Relaxed structures: CdGa5Al5O16

One point defect at a time was put into CdGa5Al5O16: O vacancy (site 1 of 12); O vacancy (site 12 of 12). The perfect cell has 27 atoms. Its lattice was held, and the atoms relaxed.

CdGa5Al5O16 (Cm), relaxed in HSE06:
{"group": "Cm", "cell": {"a": 10.073, "b": 5.832, "c": 9.842, "beta": 109.78}, "sites": [["Al", "2a", 0.1902, 0.5, 0.0761], ["Al", "2a", 0.2445, 0, 0.235], ["Al", "2a", 0.3082, 0, 0.9262], ["Al", "4b", 0.0051, 0.2413, 0.7688], ["Cd", "2a", 0.3133, 0.5, 0.4375], ["Ga", "2a", 0.1894, 0, 0.5681], ["Ga", "2a", 0.2634, 0.5, 0.7737], ["Ga", "2a", 0.4962, 0, 0.4946], ["Ga", "4b", 0.4943, 0.2518, 0.2317], ["O", "2a", 0.0943, 0.5, 0.3587], ["O", "2a", 0.1201, 0.5, 0.8733], ["O", "2a", 0.1233, 0, 0.8598], ["O", "2a", 0.1254, 0, 0.3637], ["O", "2a", 0.3672, 0, 0.1174], ["O", "2a", 0.3761, 0.5, 0.1336], ["O", "2a", 0.3919, 0, 0.6352], ["O", "2a", 0.3928, 0.5, 0.6655], ["O", "4b", 0.1173, 0.267, 0.6331], ["O", "4b", 0.1335, 0.2471, 0.1385], ["O", "4b", 0.3744, 0.241, 0.8635], ["O", "4b", 0.3773, 0.2093, 0.3553]]}

A neutral O vacancy (site 1 of 12) in CdGa5Al5O16 (Cm), 27-atom cell, relaxed in HSE06:
26
Lattice="5.0365 -2.9161 0.0073 5.0365 2.9161 0.0073 -3.3441 0 9.2563" pbc="T T T"
Al 6.703 0.035 0.677
O 3.269 -0.019 1.133
O 5.871 -1.419 1.252
O 8.36 -0.007 1.32
O 5.945 1.489 1.361
Al 1.612 0.115 2.103
Ga 4.199 -1.464 2.203
Ga 4.2 1.447 2.237
O 2.548 1.158 3.32
O 0.066 -0.028 3.361
O 4.816 -0.04 3.373
Cd 6.988 0.398 3.88
Ga 3.283 -0.132 4.565
Ga 0.004 -0.03 5.281
O 4.086 1.322 5.849
O 4.119 -1.388 5.918
O 1.81 -0.023 5.921
O 6.772 -0.015 6.12
Al 2.504 -1.543 7.132
Ga 5.108 -0.024 7.109
Al 2.511 1.492 7.075
O 0.87 -1.438 8.008
O -1.642 -0.03 7.977
O 0.891 1.395 8.017
O 3.327 -0.01 8.094
Al 0.009 -0.018 8.576

A neutral O vacancy (site 1 of 12) in CdGa5Al5O16 (Cm), 27-atom cell, relaxed in PBEsol:
26
Lattice="5.0554 -2.9243 0.0081 5.0554 2.9243 0.0081 -3.3553 0 9.2756" pbc="T T T"
Al 6.726 0.032 0.682
O 3.277 -0.019 1.139
O 5.886 -1.428 1.249
O 8.398 -0.011 1.314
O 5.966 1.496 1.361
Al 1.616 0.115 2.112
Ga 4.211 -1.469 2.211
Ga 4.216 1.45 2.245
O 2.556 1.17 3.334
O 0.072 -0.03 3.37
O 4.845 -0.041 3.386
Cd 7.029 0.419 3.883
Ga 3.303 -0.124 4.579
Ga 0.006 -0.034 5.294
O 4.132 -1.394 5.931
O 1.82 -0.026 5.938
O 4.099 1.32 5.863
O 6.798 -0.015 6.121
Al 2.513 -1.547 7.145
Ga 5.128 -0.025 7.122
Al 2.519 1.495 7.09
O 0.874 -1.448 8.03
O -1.653 -0.032 7.995
O 0.897 1.402 8.038
O 3.335 -0.012 8.11
Al 0.007 -0.019 8.592

A neutral O vacancy (site 1 of 12) in CdGa5Al5O16 (Cm), 27-atom cell, relaxed in r2SCAN:
26
Lattice="5.0471 -2.9179 0.0094 5.0471 2.9179 0.0094 -3.3475 0 9.2799" pbc="T T T"
Al 6.717 0.034 0.679
O 3.273 -0.019 1.139
O 5.879 -1.419 1.256
O 8.379 -0.01 1.322
O 5.959 1.491 1.366
Al 1.614 0.118 2.107
Ga 4.204 -1.466 2.215
Ga 4.21 1.446 2.245
O 2.553 1.158 3.331
O 0.07 -0.031 3.369
O 4.832 -0.041 3.386
Cd 7.015 0.41 3.891
Ga 3.296 -0.128 4.58
Ga 0.01 -0.03 5.293
O 4.131 -1.39 5.935
O 1.818 -0.024 5.939
O 4.097 1.322 5.865
O 6.789 -0.015 6.138
Ga 5.121 -0.025 7.127
Al 2.517 1.493 7.096
Al 2.511 -1.544 7.155
O 0.872 -1.441 8.032
O -1.644 -0.031 8
O 0.895 1.396 8.041
O 3.334 -0.011 8.116
Al 0.009 -0.019 8.602

A neutral O vacancy (site 12 of 12) in CdGa5Al5O16 (Cm), 27-atom cell, relaxed in HSE06:
26
Lattice="5.0365 -2.9161 0.0073 5.0365 2.9161 0.0073 -3.3441 0 9.2563" pbc="T T T"
Al 6.697 0 0.722
O 3.339 0 1.092
O 8.378 0 1.2
O 5.921 -1.476 1.254
O 5.921 1.476 1.254
Ga 4.212 -1.481 2.143
Ga 4.212 1.481 2.143
Al 1.659 0 2.154
O 2.602 -1.214 3.279
O 0.004 0 3.251
O 4.817 0 3.339
O 2.602 1.214 3.279
Cd 6.774 0 4.109
Ga 3.371 0 4.55
Ga 0.258 0 5.23
O 3.903 -1.284 5.921
O 3.903 1.284 5.921
O 6.771 0 6.22
Ga 5.039 0 7.086
Al 2.566 -1.585 7.237
Al 2.566 1.585 7.237
O 0.885 -1.404 7.944
O 0.885 1.404 7.944
O -1.597 0 8.06
O 3.257 0 8.109
Al 0.07 0 8.589

A neutral O vacancy (site 12 of 12) in CdGa5Al5O16 (Cm), 27-atom cell, relaxed in PBEsol:
26
Lattice="5.0554 -2.9243 0.0081 5.0554 2.9243 0.0081 -3.3553 0 9.2756" pbc="T T T"
Al 6.722 0 0.728
O 3.345 0 1.101
O 8.416 0 1.196
O 5.939 -1.485 1.251
O 5.939 1.485 1.251
Ga 4.228 -1.487 2.15
Al 1.66 0 2.159
Ga 4.228 1.487 2.15
O 2.607 -1.221 3.291
O 0.01 0 3.258
O 4.834 0 3.347
O 2.607 1.221 3.291
Cd 6.791 0 4.115
Ga 3.381 0 4.566
Ga 0.265 0 5.251
O 3.928 -1.292 5.935
O 3.928 1.292 5.935
O 6.803 0 6.225
Ga 5.061 0 7.094
Al 2.578 -1.586 7.252
Al 2.578 1.586 7.252
O 0.892 -1.411 7.961
O 0.892 1.411 7.961
O -1.607 0 8.083
O 3.267 0 8.126
Al 0.069 0 8.607

A neutral O vacancy (site 12 of 12) in CdGa5Al5O16 (Cm), 27-atom cell, relaxed in r2SCAN:
26
Lattice="5.0471 -2.9179 0.0094 5.0471 2.9179 0.0094 -3.3475 0 9.2799" pbc="T T T"
Al 6.714 0 0.725
O 3.345 0 1.098
O 8.398 0 1.202
O 5.933 -1.477 1.258
O 5.933 1.477 1.258
Ga 4.222 -1.482 2.15
Al 1.662 0 2.159
Ga 4.222 1.482 2.15
O 2.608 -1.216 3.285
O 0.005 0 3.257
O 2.608 1.216 3.285
O 4.827 0 3.35
Cd 6.787 0 4.13
Ga 3.376 0 4.563
Ga 0.255 0 5.236
O 3.914 -1.287 5.937
O 3.914 1.287 5.937
O 6.791 0 6.245
Ga 5.054 0 7.103
Al 2.576 -1.587 7.262
Al 2.576 1.587 7.262
O 0.891 -1.406 7.969
O 0.891 1.406 7.969
O -1.596 0 8.086
O 3.267 0 8.131
Al 0.074 0 8.615
